Relaxed structures: GeSi2

One point defect at a time was put into GeSi2: Si vacancy (next to 4 Si); Si vacancy (next to 1 Ge and 3 Si); Ge interstitial. The perfect cell has 24 atoms. Its lattice was held, and the atoms relaxed.

GeSi2 (Pmna), relaxed in r2SCAN (VASP):
{"group": "Pmna", "cell": {"a": 3.9, "b": 11.708, "c": 5.501}, "sites": [["Ge", "4h", 0, 0.0881, 0.3808], ["Si", "4h", 0, 0.2566, 0.6285], ["Si", "4h", 0, 0.4185, 0.373]]}

A neutral Si vacancy (next to 4 Si) in GeSi2 (Pmna), 24-atom cell, relaxed in r2SCAN (VASP):
23
Lattice="-3.9003 0 -5.5006 3.9003 0 -5.5006 0 -11.7082 0" pbc="T T T"
Si 0.019 -8.604 -9.028
Si 0.023 -4.742 -8.994
Ge 0.049 -1.019 -8.958
Ge 0.022 -10.614 -7.697
Si 0.026 -6.686 -7.632
Si -0.014 -2.909 -7.494
Si -1.95 -6.603 -6.293
Ge -1.95 -10.718 -6.219
Ge 1.95 -10.605 -6.191
Si 1.95 -6.695 -6.24
Si 1.95 -2.912 -6.216
Ge -1.95 -1.348 -5.086
Si -1.95 -8.597 -4.921
Si 1.95 -8.61 -4.856
Si -1.95 -4.609 -4.925
Ge 1.95 -0.951 -4.851
Si 1.95 -4.796 -4.812
Si -0.019 -8.604 -3.528
Si -0.023 -4.742 -3.493
Ge -0.049 -1.019 -3.458
Ge -0.022 -10.614 -2.196
Si -0.026 -6.686 -2.132
Si 0.014 -2.909 -1.994

A neutral Si vacancy (next to 4 Si) in GeSi2 (Pmna), 24-atom cell, relaxed in PBEsol (GPAW):
23
Lattice="-3.9054 0 -5.5024 3.9054 0 -5.5024 0 -11.724 0" pbc="T T T"
Si 0.081 -4.719 -9.108
Si 0.007 -8.619 -9.029
Ge -0.041 -1.091 -8.843
Ge -0.002 -10.644 -7.661
Si 0.039 -6.652 -7.693
Si -0.146 -3.059 -7.42
Si 1.953 -6.708 -6.278
Si -1.953 -6.484 -6.34
Si 1.953 -2.976 -6.281
Ge 1.953 -10.651 -6.179
Ge -1.953 -10.754 -6.126
Si -1.953 -4.249 -5.211
Si 1.953 -8.624 -4.875
Si -1.953 -8.543 -4.921
Ge 1.953 -1.017 -4.873
Si 1.953 -4.821 -4.831
Ge -1.953 -1.381 -4.846
Si -0.081 -4.719 -3.606
Si -0.007 -8.619 -3.527
Ge 0.041 -1.091 -3.341
Ge 0.002 -10.644 -2.159
Si -0.039 -6.652 -2.191
Si 0.146 -3.059 -1.918

A neutral Si vacancy (next to 1 Ge and 3 Si) in GeSi2 (Pmna), 24-atom cell, relaxed in r2SCAN (VASP):
23
Lattice="-3.9003 0 -5.5006 3.9003 0 -5.5006 0 -11.7082 0" pbc="T T T"
Ge -0.169 -0.921 -9.063
Si 0.025 -8.639 -8.855
Si 0.025 -4.793 -8.856
Ge 0.026 -10.682 -7.539
Si 0.01 -6.72 -7.463
Si -0.028 -2.82 -7.533
Si -1.95 -2.893 -6.181
Ge -1.95 -10.59 -6.134
Si -1.95 -6.716 -6.122
Si 1.95 -6.734 -6.085
Ge 1.95 -2.756 -6.079
Ge 1.95 -10.827 -5.939
Ge -1.95 -0.93 -4.801
Si 1.95 -8.689 -4.683
Si -1.95 -8.627 -4.73
Si -1.95 -4.788 -4.749
Si 1.95 -4.783 -4.69
Ge 0.169 -0.921 -3.562
Si -0.025 -8.639 -3.354
Si -0.025 -4.793 -3.356
Ge -0.026 -10.682 -2.038
Si -0.01 -6.72 -1.962
Si 0.028 -2.82 -2.032

A neutral Si vacancy (next to 1 Ge and 3 Si) in GeSi2 (Pmna), 24-atom cell, relaxed in PBEsol (GPAW):
23
Lattice="-3.9054 0 -5.5024 3.9054 0 -5.5024 0 -11.724 0" pbc="T T T"
Ge -0.258 -0.936 -9.118
Si 0.021 -8.658 -8.854
Si 0.026 -4.785 -8.852
Ge 0.028 -10.725 -7.554
Si 0.01 -6.724 -7.467
Si -0.025 -2.806 -7.532
Si -1.953 -2.894 -6.182
Ge -1.953 -10.616 -6.131
Si -1.953 -6.721 -6.119
Si 1.953 -6.731 -6.074
Ge 1.953 -2.65 -6.036
Ge 1.953 -10.947 -5.914
Ge -1.953 -0.937 -4.767
Si 1.953 -8.729 -4.705
Si -1.953 -8.639 -4.732
Si -1.953 -4.789 -4.748
Si 1.953 -4.752 -4.699
Ge 0.258 -0.936 -3.616
Si -0.021 -8.658 -3.352
Si -0.026 -4.785 -3.35
Ge -0.028 -10.725 -2.052
Si -0.01 -6.724 -1.965
Si 0.025 -2.806 -2.029

A neutral Ge interstitial in GeSi2 (Pmna), 24-atom cell, relaxed in r2SCAN (VASP):
25
Lattice="-3.9003 0 -5.5006 3.9003 0 -5.5006 0 -11.7082 0" pbc="T T T"
Si 0 -8.656 -8.978
Si 0 -4.948 -8.981
Ge -1.299 -1.046 -8.13
Ge 1.299 -1.046 -8.13
Ge 0 -10.548 -7.531
Si 0 -6.807 -7.546
Si 0 -3.155 -7.495
Si -2.023 -3.059 -6.272
Si 2.023 -3.059 -6.272
Ge -2.043 -10.606 -6.186
Ge 2.043 -10.606 -6.186
Si -1.974 -6.799 -6.249
Si 1.974 -6.799 -6.249
Ge -2.11 -1.036 -5.018
Ge 2.11 -1.036 -5.018
Si -1.974 -8.649 -4.813
Si 1.974 -8.649 -4.813
Si -1.976 -4.927 -4.835
Si 1.976 -4.927 -4.835
Ge 0 -1.057 -3.716
Si 0 -8.678 -3.531
Si 0 -4.928 -3.538
Ge 0 -10.697 -2.271
Si 0 -3.009 -2.21
Si 0 -6.805 -2.117

A neutral Ge interstitial in GeSi2 (Pmna), 24-atom cell, relaxed in PBEsol (GPAW):
25
Lattice="-3.9054 0 -5.5024 3.9054 0 -5.5024 0 -11.724 0" pbc="T T T"
Si 0 -8.647 -8.992
Si 0 -4.951 -8.991
Ge -1.342 -1.033 -7.989
Ge 1.342 -1.033 -7.989
Si 0 -6.806 -7.553
Ge 0 -10.542 -7.525
Si 0 -3.165 -7.48
Si -1.984 -6.807 -6.274
Si 1.984 -6.808 -6.274
Si -2.05 -3.075 -6.268
Si 2.05 -3.075 -6.268
Ge -2.071 -10.627 -6.176
Ge 2.071 -10.627 -6.176
Ge -2.311 -1.049 -4.99
Ge 2.311 -1.049 -4.99
Si -1.981 -8.646 -4.829
Si 1.981 -8.646 -4.829
Si -1.985 -4.946 -4.848
Si 1.985 -4.946 -4.848
Ge 0 -1.069 -3.839
Si 0 -8.689 -3.554
Si 0 -4.935 -3.564
Ge 0 -10.736 -2.322
Si 0 -3.001 -2.253
Si 0 -6.814 -2.143
